Crystal record: In3Au4Zn (P4/mmm)

In3Au4Zn was derived from Mg3Au4Zn (P4/mmm) by replacing Mg by In.

r2SCAN: meta-GGA DFT (our DFT code), gave the structure
PBEsol: plane-wave DFT (our DFT code), relaxed for itself
PET-MAD-S 1.6: machine-learned potential, relaxed for itself
GAM: plane-wave DFT (VASP), relaxed for itself

Computing times, on virtual CPUs of a shared AMD EPYC server
Method | k-points | One run
r2SCAN (our DFT code) | 12×12×3 | 71 s on 1 CPU
r2SCAN (VASP) | 12×12×3 | not given
PBEsol (our DFT code) | 12×12×3 | 46 s on 1 CPU
GAM (VASP) | 12×12×3 | not given
rSCAN (VASP) | 12×12×3 | not given
HSE06 (our DFT code) | 10×10×3 | 33 s on 8 CPUs
PET-MAD-S 1.6 | n/a | under 1 s on 1 CPU
One run is the wall time to compute the 8-atom cell from scratch, at fixed geometry with those k-points, plus any analysis of its bands, orbitals and charges, which differs between methods.

A machine-learned potential finds that this structure, once disturbed, distorts and gains at least 89 meV per atom. GAM is a nonseparable gradient functional of the Minnesota family, made for molecules, including those with transition metals. The density of states is a broadened average over interpolated bands, and can be 20% or more from the value at the Fermi level itself.

The crystal is tetragonal (P4/mmm). Its primitive cell in fractional coordinates:
a, b, c = 3.204, 3.204, 14.932 Å; α, β, γ = 90°, 90°, 90°
In 0 0 0
In 0 0 0.2637
In 0 0 0.7363
Zn 0 0 0.5
Au 0.5 0.5 0.1328
Au 0.5 0.5 0.8672
Au 0.5 0.5 0.3986
Au 0.5 0.5 0.6014

Formation energy (eV/atom): r2SCAN gives −0.121, PBEsol gives −0.117, PET-MAD-S 1.6 gives −0.112, GAM gives −0.107
Volume per atom (Å³): r2SCAN gives 19.16, PBEsol gives 18.69, PET-MAD-S 1.6 gives 19.01, GAM gives 20.57
Density of states at E_F (states/eV per atom): r2SCAN gives 0.38, PBEsol gives 0.39, GAM gives 0.42
Highest phonon at Γ (cm⁻¹): PBEsol gives 145, PET-MAD-S 1.6 gives 136

It has no band gap in r2SCAN. It has none in HSE06 either.

At 0 K, PBEsol finds it unstable against strain.